Relaxed structures from a DFT study of interstitial Ru in WS2 (P63/mmc)

They can include metastable forms and reference structures, such as a clean host or a free molecule. Learned potentials proposed many of the starting structures, and made any amorphous part.

A periodic cell (RuS36W18, charge +2, atomic moments summing to 1.8 μB), relaxed in DD-RSH-CAM:
55
Lattice="9.5115 0 0 4.7557 8.2372 0 0 0 12.4942" pbc="T T T"
Ru 3.167 1.831 0.432
S 1.534 0.887 1.702
S 4.804 0.892 1.702
S 7.927 0.922 1.66
S 3.174 3.717 1.702
S 6.343 3.663 1.655
S 9.515 3.664 1.656
S 4.761 6.406 1.658
S 7.929 6.41 1.656
S 11.099 6.409 1.654
W 3.163 1.824 3.23
W 6.348 1.836 3.201
W 9.491 1.835 3.203
W 4.766 4.578 3.2
W 7.922 4.573 3.184
W 11.077 4.583 3.202
W 6.336 7.301 3.202
W 9.509 7.301 3.202
W 12.677 7.317 3.189
S 1.572 0.908 4.745
S 4.765 0.909 4.744
S 7.923 0.908 4.737
S 3.17 3.675 4.742
S 6.353 3.669 4.739
S 9.505 3.67 4.74
S 4.748 6.409 4.737
S 7.928 6.399 4.74
S 11.104 6.412 4.739
S 3.172 1.83 7.745
S 6.362 1.838 7.756
S 9.492 1.836 7.757
S 4.774 4.587 7.756
S 7.927 4.576 7.779
S 11.079 4.587 7.755
S 6.336 7.299 7.756
S 9.514 7.297 7.754
S 12.68 7.318 7.776
W 1.56 0.901 9.268
W 4.793 0.898 9.266
W 7.931 0.921 9.309
W 3.175 3.703 9.268
W 6.345 3.664 9.311
W 9.519 3.663 9.31
W 4.763 6.408 9.31
W 7.931 6.415 9.309
W 11.098 6.407 9.31
S 3.173 1.83 10.685
S 6.335 1.822 10.838
S 9.514 1.822 10.838
S 4.748 4.575 10.84
S 7.927 4.577 10.847
S 11.101 4.575 10.843
S 6.335 7.327 10.838
S 9.513 7.326 10.841
S 12.679 7.319 10.849

A periodic cell (RuS36W18), relaxed in DD-RSH-CAM:
55
Lattice="9.5115 0 0 4.7557 8.2372 0 0 0 12.4942" pbc="T T T"
Ru 3.148 1.823 0.465
S 1.538 0.892 1.647
S 4.784 0.911 1.647
S 7.93 0.921 1.648
S 3.179 3.694 1.646
S 6.332 3.658 1.647
S 4.76 6.409 1.647
S 11.107 6.412 1.643
S 9.524 3.659 1.653
S 7.929 6.419 1.652
W 3.162 1.822 3.23
W 6.344 1.819 3.186
W 9.495 1.82 3.197
W 4.747 4.583 3.186
W 7.921 4.571 3.175
W 11.097 4.585 3.191
W 6.325 7.312 3.194
W 9.52 7.314 3.188
W 12.681 7.321 3.187
S 1.57 0.906 4.737
S 4.769 0.906 4.73
S 7.922 0.909 4.735
S 3.17 3.675 4.731
S 6.347 3.665 4.719
S 9.508 3.672 4.722
S 4.749 6.407 4.734
S 7.934 6.401 4.72
S 11.108 6.414 4.732
S 3.171 1.831 7.762
S 6.358 1.842 7.763
S 9.498 1.839 7.767
S 4.773 4.582 7.766
S 7.927 4.576 7.788
S 11.079 4.582 7.765
S 6.34 7.304 7.766
S 9.51 7.3 7.763
S 12.682 7.32 7.78
W 1.572 0.907 9.287
W 4.783 0.904 9.281
W 7.93 0.924 9.316
W 3.174 3.69 9.285
W 6.344 3.663 9.322
W 9.519 3.662 9.321
W 4.764 6.406 9.316
W 7.929 6.415 9.32
W 11.095 6.406 9.312
S 3.179 1.831 10.77
S 6.331 1.819 10.851
S 9.519 1.819 10.852
S 4.744 4.573 10.852
S 7.926 4.577 10.862
S 11.107 4.574 10.852
S 6.335 7.332 10.852
S 9.515 7.33 10.85
S 12.679 7.32 10.854

A periodic cell (RuS36W18, charge +1, atomic moments summing to 0.9 μB), relaxed in DD-RSH-CAM:
55
Lattice="9.5115 0 0 4.7557 8.2372 0 0 0 12.4942" pbc="T T T"
Ru 3.152 1.896 0.445
S 7.926 0.918 1.649
S 1.562 0.875 1.682
S 4.772 0.89 1.678
S 3.176 3.749 1.683
S 6.333 3.664 1.653
S 9.524 3.662 1.653
S 4.764 6.407 1.659
S 7.93 6.403 1.654
S 11.098 6.411 1.652
W 3.16 1.829 3.23
W 6.341 1.83 3.186
W 9.499 1.826 3.189
W 4.759 4.585 3.208
W 7.923 4.565 3.183
W 11.086 4.589 3.205
W 6.34 7.296 3.206
W 9.506 7.299 3.201
W 12.678 7.319 3.188
S 1.57 0.905 4.739
S 4.765 0.908 4.734
S 7.923 0.912 4.727
S 3.169 3.674 4.746
S 6.354 3.656 4.733
S 9.505 3.656 4.731
S 4.748 6.412 4.743
S 7.932 6.388 4.739
S 11.105 6.416 4.741
S 3.172 1.826 7.751
S 6.36 1.839 7.76
S 9.493 1.837 7.76
S 4.774 4.584 7.759
S 7.928 4.576 7.782
S 11.079 4.585 7.758
S 6.337 7.3 7.758
S 9.514 7.299 7.757
S 12.681 7.32 7.778
W 1.564 0.901 9.272
W 4.788 0.899 9.273
W 7.931 0.922 9.312
W 3.174 3.693 9.271
W 6.345 3.663 9.314
W 9.52 3.662 9.313
W 4.763 6.406 9.31
W 7.931 6.415 9.312
W 11.098 6.406 9.31
S 3.171 1.822 10.72
S 6.334 1.821 10.843
S 9.517 1.821 10.843
S 4.744 4.57 10.842
S 11.106 4.571 10.844
S 6.335 7.328 10.842
S 9.516 7.326 10.844
S 7.928 4.577 10.852
S 12.68 7.319 10.851
